Relaxed structures: MnNi4

In MnNi4, every Mn atom was replaced by Fe, Co or W. Each began in the structure of MnNi4, and the atoms and the lattice relaxed within its symmetry.

MnNi4 (I4/m), spin-polarized, relaxed in LDA (our DFT code) (doubtful):
{"group": "I4/m", "cell": {"a": 5.431, "c": 3.401}, "sites": [["Mn", "2a", 0, 0, 0], ["Ni", "8h", 0.1013, 0.7017, 0.5]]}

MnNi4 (I4/m), spin-polarized, relaxed in r2SCAN (our DFT code):
{"group": "I4/m", "cell": {"a": 5.594, "c": 3.552}, "sites": [["Mn", "2a", 0, 0, 0], ["Ni", "8h", 0.0972, 0.695, 0.5]]}

FeNi4 (I4/m), spin-polarized, relaxed in LDA (our DFT code):
{"group": "I4/m", "cell": {"a": 5.437, "c": 3.439}, "sites": [["Fe", "2a", 0, 0, 0], ["Ni", "8h", 0.1007, 0.6999, 0.5]]}

CoNi4 (I4/m), spin-polarized, relaxed in LDA (our DFT code):
{"group": "I4/m", "cell": {"a": 5.416, "c": 3.419}, "sites": [["Co", "2a", 0, 0, 0], ["Ni", "8h", 0.101, 0.7008, 0.5]]}

WNi4 (I4/m), held on the lattice of MnNi4, relaxed in PBEsol (VASP):
{"group": "I4/m", "cell": {"a": 5.533, "c": 3.52}, "sites": [["Ni", "8h", 0.0985, 0.6981, 0.5], ["W", "2a", 0, 0, 0]]}

WNi4 (I4/m), held on the lattice of MnNi4, relaxed in LDA (our DFT code):
{"group": "I4/m", "cell": {"a": 5.431, "c": 3.402}, "sites": [["Ni", "8h", 0.0983, 0.6972, 0.5], ["W", "2a", 0, 0, 0]]}

WNi4 (I4/m), held on the lattice of MnNi4, relaxed in r2SCAN (our DFT code):
{"group": "I4/m", "cell": {"a": 5.594, "c": 3.551}, "sites": [["Ni", "8h", 0.0988, 0.6986, 0.5], ["W", "2a", 0, 0, 0]]}
